Cu2HgSnS2Te2 (Fmm2)

The starting structure is a calculated one from the Open Quantum Materials Database.

Method
Structure relaxed by r2SCAN in our DFT code. Relaxed separately: PBEsol (our DFT code) and the machine-learned potential PET-MAD-S 1.6.

Computing times, on virtual CPUs of a shared AMD EPYC server
Method | k-points | One run
r2SCAN (our DFT code) | 7×7×7 | 2.7 min on 1 CPU
r2SCAN (GPAW) | 7×7×7 | not given
PBEsol (our DFT code) | 7×7×7 | 1.9 min on 1 CPU
MS-PBEl (VASP) | 7×7×7 | not given
LAK (VASP) | 7×7×7 | not given
HSE06 (our DFT code) | 6×6×6 | 2 min on 8 CPUs
HISS (our DFT code) | 6×6×6 | 1.8 min on 8 CPUs
PET-MAD-S 1.6 | n/a | under 1 s on 1 CPU
One run is the wall time to compute the 8-atom cell from scratch, at fixed geometry with those k-points, plus any analysis of its bands, orbitals and charges, which differs between methods.

The formation energy's elemental references include the S8 molecule. The density of states is a broadened average over interpolated bands, and can be 20% or more from the value at the Fermi level itself.

Structure
{"space_group": "Fmm2 (No. 42)", "abc_angstrom": [8.377, 8.394, 11.664], "angles": [90, 90, 90], "sites": [["S", "8d", 0.2381, 0, 0.4119], ["Cu", "8b", 0.25, 0.25, 0.4996], ["Sn", "4a", 0, 0, 0.2839], ["Te", "8c", 0, 0.2469, 0.1284], ["Hg", "4a", 0, 0, 0.7838]]}

Properties
Property | Method and value
Formation energy (eV/atom) | r2SCAN gives −0.252, PBEsol gives −0.185, PET-MAD-S 1.6 gives −0.261
Volume per atom (Å³) | r2SCAN gives 25.63, PBEsol gives 24.94, PET-MAD-S 1.6 gives 25.62
Bulk modulus (GPa) | PBEsol gives 60, PET-MAD-S 1.6 gives 56
Density of states at E_F (states/eV per atom) | r2SCAN gives 0.09, PBEsol gives 0.12
Shear modulus (GPa) | PBEsol gives 20, PET-MAD-S 1.6 gives 12
Debye temperature from elasticity (K) | PBEsol gives 203, PET-MAD-S 1.6 gives 161

It has no band gap in r2SCAN, and the states at the Fermi level are mainly Te p and Cu d.

Stability
At 0 K, PBEsol finds no imaginary vibration at the zone centre, though PET-MAD-S 1.6 finds a vibration that is very soft or unstable.